Relaxed structures: CuInTe2

In CuInTe2, a fraction x of the In atoms was replaced by Tl. Every composition used one cell of 16 atoms with 4 of these sites, and the atoms and the lattice relaxed.

CuInTe2 (Fdd2), relaxed in PBEsol (VASP):
{"group": "Fdd2", "cell": {"a": 8.745, "b": 8.75, "c": 12.38}, "sites": [["Cu", "8a", 0, 0, 0.2499], ["In", "8a", 0, 0, 0.7501], ["Te", "16b", 0.0185, 0.2682, 0.625]]}

Cu2TlInTe4 (C2), relaxed in PBEsol (VASP):
{"group": "C2", "cell": {"a": 8.789, "b": 12.479, "c": 6.218, "beta": 134.96}, "sites": [["Cu", "2a", 0, 0.9998, 0], ["Cu", "2b", 0, 0.7498, 0.5], ["In", "2a", 0, 0.5001, 0], ["Te", "4c", 0.2068, 0.8774, 0.4629], ["Te", "4c", 0.2446, 0.6227, 0.9517], ["Tl", "2b", 0, 0.2502, 0.5]]}

CuTlTe2 (Fdd2), relaxed in PBEsol (VASP):
{"group": "Fdd2", "cell": {"a": 8.829, "b": 8.857, "c": 12.549}, "sites": [["Cu", "8a", 0, 0, 0.2497], ["Te", "16b", 0.0248, 0.2744, 0.6252], ["Tl", "8a", 0, 0, 0.7499]]}
